Relaxed structures: ScAuTe2

In ScAuTe2, every Sc atom was replaced by Lu or Bi. Each began in the structure of ScAuTe2, and the atoms and the lattice relaxed within its symmetry.

ScAuTe2 (R-3m), relaxed in PBEsol (VASP):
{"group": "R-3m", "cell": {"a": 4.189, "c": 24.81}, "sites": [["Au", "3a", 0, 0, 0], ["Sc", "3b", 0, 0, 0.5], ["Te", "6c", 0, 0, 0.1028]]}

ScAuTe2 (R-3m), relaxed in r2SCAN (VASP):
{"group": "R-3m", "cell": {"a": 4.271, "c": 24.876}, "sites": [["Au", "3a", 0, 0, 0], ["Sc", "3b", 0, 0, 0.5], ["Te", "6c", 0, 0, 0.1031]]}

ScAuTe2 (R-3m), relaxed in OFR2 (VASP):
{"group": "R-3m", "cell": {"a": 4.207, "c": 24.8}, "sites": [["Au", "3a", 0, 0, 0], ["Sc", "3b", 0, 0, 0.5], ["Te", "6c", 0, 0, 0.1029]]}

ScAuTe2 (R-3m), relaxed in BLYP (SIESTA):
{"group": "R-3m", "cell": {"a": 4.402, "c": 25.545}, "sites": [["Au", "3a", 0, 0, 0], ["Sc", "3b", 0, 0, 0.5], ["Te", "6c", 0, 0, 0.1048]]}

LuAuTe2 (R-3m), relaxed in PBEsol (VASP):
{"group": "R-3m", "cell": {"a": 4.369, "c": 24.97}, "sites": [["Au", "3a", 0, 0, 0], ["Lu", "3b", 0, 0, 0.5], ["Te", "6c", 0, 0, 0.1021]]}

LuAuTe2 (R-3m), relaxed in r2SCAN (VASP):
{"group": "R-3m", "cell": {"a": 4.432, "c": 25.083}, "sites": [["Au", "3a", 0, 0, 0], ["Lu", "3b", 0, 0, 0.5], ["Te", "6c", 0, 0, 0.1022]]}

LuAuTe2 (R-3m), relaxed in OFR2 (VASP):
{"group": "R-3m", "cell": {"a": 4.365, "c": 25.003}, "sites": [["Au", "3a", 0, 0, 0], ["Lu", "3b", 0, 0, 0.5], ["Te", "6c", 0, 0, 0.1021]]}

LuAuTe2 (R-3m), relaxed in BLYP (SIESTA):
{"group": "R-3m", "cell": {"a": 4.552, "c": 25.72}, "sites": [["Au", "3a", 0, 0, 0], ["Lu", "3b", 0, 0, 0.5], ["Te", "6c", 0, 0, 0.104]]}

BiAuTe2 (R-3m), relaxed in PBEsol (VASP):
{"group": "R-3m", "cell": {"a": 4.63, "c": 24.916}, "sites": [["Au", "3a", 0, 0, 0], ["Bi", "3b", 0, 0, 0.5], ["Te", "6c", 0, 0, 0.102]]}

BiAuTe2 (R-3m), relaxed in r2SCAN (VASP):
{"group": "R-3m", "cell": {"a": 4.651, "c": 25.192}, "sites": [["Au", "3a", 0, 0, 0], ["Bi", "3b", 0, 0, 0.5], ["Te", "6c", 0, 0, 0.1014]]}

BiAuTe2 (R-3m), relaxed in OFR2 (VASP):
{"group": "R-3m", "cell": {"a": 4.592, "c": 25.09}, "sites": [["Au", "3a", 0, 0, 0], ["Bi", "3b", 0, 0, 0.5], ["Te", "6c", 0, 0, 0.1014]]}

BiAuTe2 (R-3m), relaxed in BLYP (SIESTA):
{"group": "R-3m", "cell": {"a": 4.868, "c": 25.917}, "sites": [["Au", "3a", 0, 0, 0], ["Bi", "3b", 0, 0, 0.5], ["Te", "6c", 0, 0, 0.1031]]}

LuAuTe2 (R-3m), held on the lattice of ScAuTe2, relaxed in HSE06 (VASP):
{"group": "R-3m", "cell": {"a": 4.289, "c": 24.796}, "sites": [["Au", "3a", 0, 0, 0], ["Lu", "3b", 0, 0, 0.5], ["Te", "6c", 0, 0, 0.1016]]}

LuAuTe2 (R-3m), held on the lattice of ScAuTe2, relaxed in PBEsol (VASP):
{"group": "R-3m", "cell": {"a": 4.189, "c": 24.81}, "sites": [["Au", "3a", 0, 0, 0], ["Lu", "3b", 0, 0, 0.5], ["Te", "6c", 0, 0, 0.101]]}

LuAuTe2 (R-3m), held on the lattice of ScAuTe2, relaxed in r2SCAN (VASP):
{"group": "R-3m", "cell": {"a": 4.272, "c": 24.874}, "sites": [["Au", "3a", 0, 0, 0], ["Lu", "3b", 0, 0, 0.5], ["Te", "6c", 0, 0, 0.1014]]}

LuAuTe2 (R-3m), held on the lattice of ScAuTe2, relaxed in OFR2 (VASP):
{"group": "R-3m", "cell": {"a": 4.207, "c": 24.799}, "sites": [["Au", "3a", 0, 0, 0], ["Lu", "3b", 0, 0, 0.5], ["Te", "6c", 0, 0, 0.1012]]}

LuAuTe2 (R-3m), held on the lattice of ScAuTe2, relaxed in BLYP (SIESTA):
{"group": "R-3m", "cell": {"a": 4.401, "c": 25.546}, "sites": [["Au", "3a", 0, 0, 0], ["Lu", "3b", 0, 0, 0.5], ["Te", "6c", 0, 0, 0.103]]}
